Relaxed structures: CaCu2O3

In CaCu2O3, one Cu atom in 16 was replaced by Ni or Ge. All runs used one cell of 48 atoms, in which the atoms and the lattice relaxed.

Ni substituting for Cu in CaCu2O3 (Pmmn), 1 in 16, spin-polarized, relaxed in r2SCAN:
48
Lattice="-8.1148 0 0 4.0574 0.0324 7.1099 0 10.1602 0.0439" pbc="T T T"
Ca -4.057 0.005 0.401
Ca 0 0.023 0.4
O -4.057 5.082 0.525
O 0 5.081 0.571
Cu -4.057 3.401 1.308
Ni 0 3.431 1.377
Cu -4.057 6.753 1.369
Cu 0 6.76 1.382
O -6.216 3.43 1.523
O -1.899 3.43 1.523
O -6.085 6.765 1.497
O -2.03 6.765 1.497
O -4.057 1.695 2.082
O 0 1.702 2.106
O -4.057 8.481 2.139
O 0 8.497 2.133
Cu -6.098 1.693 2.2
Cu -2.017 1.693 2.2
Cu -6.087 8.493 2.225
Cu -2.028 8.493 2.225
O -6.087 10.169 3.034
O -2.028 10.169 3.034
Ca -6.109 5.09 3.189
Ca -2.006 5.09 3.189
Ca -4.057 10.168 3.97
Ca 0 10.17 3.982
O -4.057 5.107 4.11
O 0 5.122 4.179
Cu -4.057 3.416 4.908
Cu 0 3.419 4.932
Cu -4.057 6.788 4.927
O -2.031 3.412 5.038
O 2.031 3.412 5.038
Cu 0 6.799 4.968
O -2.034 6.799 5.062
O 2.034 6.799 5.062
O -4.057 1.669 5.617
Cu -2.032 1.679 5.745
O 0 1.678 5.651
Cu 2.032 1.679 5.745
O -4.057 8.514 5.696
O 0 8.528 5.707
Cu -2.033 8.52 5.802
Cu 2.033 8.52 5.802
O -2.031 10.183 6.623
O 2.031 10.183 6.623
Ca -2.039 5.096 6.73
Ca 2.039 5.096 6.73

Ni substituting for Cu in CaCu2O3 (Pmmn), 1 in 16, spin-polarized, relaxed in PBEsol (doubtful):
48
Lattice="-8.1396 0 0 4.0698 0.0349 7.1693 0 9.9862 0.0486" pbc="T T T"
Ca -4.07 0.007 0.398
Ca 0 0.022 0.394
O -4.07 4.995 0.522
O 0 4.997 0.536
Cu -4.07 3.339 1.305
Ni 0 3.386 1.377
Cu -4.07 6.632 1.378
Cu 0 6.63 1.396
O -6.153 6.638 1.501
O -1.987 6.638 1.501
O -6.284 3.392 1.558
O -1.855 3.392 1.558
O -4.07 1.662 2.09
O 0 1.665 2.113
O -4.07 8.338 2.146
O 0 8.351 2.149
Cu -6.114 1.663 2.226
Cu -2.026 1.663 2.226
Cu -6.103 8.35 2.247
Cu -2.036 8.35 2.247
O -6.103 9.991 3.093
O -2.036 9.991 3.093
Ca -6.118 5.01 3.23
Ca -2.021 5.01 3.23
Ca -4.07 9.995 3.999
Ca 0 9.997 4.009
O -4.07 5.024 4.134
O 0 5.037 4.184
Cu -4.07 3.373 4.962
Cu 0 3.376 4.982
Cu -4.07 6.663 4.985
Cu 0 6.673 5.016
O -2.038 3.37 5.079
O 2.038 3.37 5.079
O -2.035 6.672 5.104
O 2.035 6.672 5.104
O -4.07 1.64 5.663
O 0 1.647 5.687
O -4.07 8.374 5.742
O 0 8.388 5.748
Cu -2.037 1.65 5.798
Cu 2.037 1.65 5.798
Cu -2.038 8.378 5.858
Cu 2.038 8.378 5.858
O -2.036 10.01 6.713
O 2.036 10.01 6.713
Ca -2.035 5.01 6.8
Ca 2.035 5.01 6.8

Ge substituting for Cu in CaCu2O3 (Pmmn), 1 in 16, relaxed in r2SCAN:
48
Lattice="-8.4722 0 0 4.2361 -0.0305 7.1383 0 9.832 -0.0382" pbc="T T T"
Ca 0 9.818 0.3
Ca -4.236 0.039 0.366
O -4.236 4.876 0.416
O 0 4.877 0.5
Cu -4.236 3.256 1.262
Cu -4.236 6.512 1.293
Cu 0 6.578 1.296
O -6.148 6.524 1.409
O -2.324 6.524 1.409
O -6.65 3.338 1.51
O -1.822 3.338 1.51
Ge 0 3.473 1.711
O -4.236 1.642 2.126
O 0 1.646 2.107
O -4.236 8.214 2.076
O 0 8.241 2.063
Cu -6.339 1.624 2.227
Cu -2.133 1.624 2.227
Cu -6.341 8.219 2.163
Cu -2.131 8.219 2.163
O -6.343 -0.002 3.111
O -2.129 -0.002 3.111
Ca -6.251 4.988 3.227
Ca -2.222 4.988 3.227
O 0 4.391 3.319
Ca -4.236 -0.009 3.936
Ca 0 9.785 3.878
O -4.236 4.935 4.154
Cu 0 3.114 4.689
Cu 0 6.454 4.944
Cu -4.236 3.294 4.962
O -2.327 3.284 5.011
O 2.327 3.284 5.011
O -1.876 6.462 5.018
O 1.876 6.462 5.018
Cu -4.236 6.557 4.972
O -4.236 1.599 5.717
O 0 1.597 5.703
O -4.236 8.237 5.655
O 0 8.274 5.684
Cu -2.111 1.599 5.785
Cu 2.111 1.599 5.785
Cu -2.062 8.189 5.755
Cu 2.062 8.189 5.755
O -2.115 -0.015 6.688
O 2.115 -0.015 6.688
Ca -2.117 4.877 6.77
Ca 2.117 4.877 6.77

Ge substituting for Cu in CaCu2O3 (Pmmn), 1 in 16, relaxed in PBEsol:
48
Lattice="-8.4596 0 0 4.2298 -0.0336 7.1432 0 9.7513 -0.0429" pbc="T T T"
Ca 0 9.741 0.291
Ca -4.23 0.029 0.36
O -4.23 4.818 0.395
O 0 4.848 0.487
Cu -4.23 3.215 1.248
Cu -4.23 6.445 1.287
Cu 0 6.531 1.282
O -6.136 6.463 1.406
O -2.324 6.463 1.406
O -6.629 3.323 1.529
O -1.83 3.323 1.529
Ge 0 3.456 1.723
O -4.23 1.616 2.118
O 0 1.618 2.112
O -4.23 8.144 2.07
O 0 8.182 2.051
Cu -6.333 1.607 2.232
Cu -2.127 1.607 2.232
Cu -6.333 8.151 2.158
Cu -2.127 8.151 2.158
O -6.333 -0.007 3.123
O -2.126 -0.007 3.123
Ca -6.237 4.955 3.233
Ca -2.222 4.955 3.233
O 0 4.389 3.35
Ca -4.23 -0.007 3.933
Ca 0 9.696 3.875
O -4.23 4.902 4.148
Cu 0 3.093 4.697
Cu 0 6.374 4.925
Cu -4.23 3.271 4.967
O -2.322 3.261 5.018
O 2.322 3.261 5.018
O -1.87 6.401 5.018
O 1.87 6.401 5.018
Cu -4.23 6.506 4.979
O -4.23 1.577 5.718
O 0 1.575 5.703
O -4.23 8.179 5.653
O 0 8.185 5.673
Cu -2.103 1.581 5.787
Cu 2.103 1.581 5.787
Cu -2.064 8.118 5.753
Cu 2.064 8.118 5.753
O -2.111 -0.02 6.696
O 2.111 -0.02 6.696
Ca -2.113 4.836 6.772
Ca 2.113 4.836 6.772
